Triclinic CdIn2Se3S from first principles

CdIn2Se3S was derived from CdIn2Se4 (I-4) by replacing 25% of the Se by S in an ordered pattern.

How was it computed?
Structure relaxed by r2SCAN in the program VASP. Also run on that structure: the hybrid HSE06 (VASP). Relaxed separately: PBEsol (VASP).

Computing times, on virtual CPUs of a shared Intel Xeon server
Method | k-points | One run
r2SCAN (VASP) | 6×6×6 | not given
r2SCAN (GPAW) | 6×6×6 | 8 min on 8 CPUs
PBEsol (VASP) | 6×6×6 | not given
rSCAN (VASP) | 6×6×6 | not given
HSE06 (VASP) | 3×3×3 | not given
One run is the wall time to compute the 7-atom cell from scratch, at fixed geometry with those k-points, plus any analysis of its bands, orbitals and charges, which differs between methods.

The formation energy's elemental references include the S8 molecule.

Where are the atoms?
{"space_group": "P1 (No. 1)", "abc_angstrom": [5.877, 5.907, 7.094], "angles": [114.6, 113.8, 90.55], "sites": [["S", "1a", 0.392, 0.3806, 0.2611], ["Se", "1a", 0.0998, 0.588, 0.7277], ["Se", "1a", 0.6312, 0.1357, 0.728], ["Se", "1a", 0.867, 0.8996, 0.278], ["Cd", "1a", 0.0072, 0.005, 0.005], ["In", "1a", 0.4988, 0.4974, 0.0028], ["In", "1a", 0.254, 0.7438, 0.4974]]}

Cd has 1 S at 2.56 and 3 Se at 2.66 to 2.67 Å; In has 1 S at 2.49 and 3 Se at 2.60 to 2.61 Å.

What does the calculation predict?
Property | r2SCAN | HSE06 | PBEsol
Band gap (eV) | 1.55 | 2.01 | 0.97
Formation energy (eV/atom) | −0.742 | n/a | −0.547
Volume per atom (Å³) | 28.59 | n/a | 27.48
Harmonic-mean electron mass (m_e) | 0.164 | n/a | 0.115
Harmonic-mean hole mass (m_e) | 0.37 | n/a | 0.26

In r2SCAN the gap is direct; the valence edge is mainly Se p; the conduction edge is mainly In s, Se p and Se s.

What is known of its stability?
At 0 K, the machine-learned potential MACE-MPA-0+D3(BJ) finds no imaginary vibration in a supercell of 56 atoms.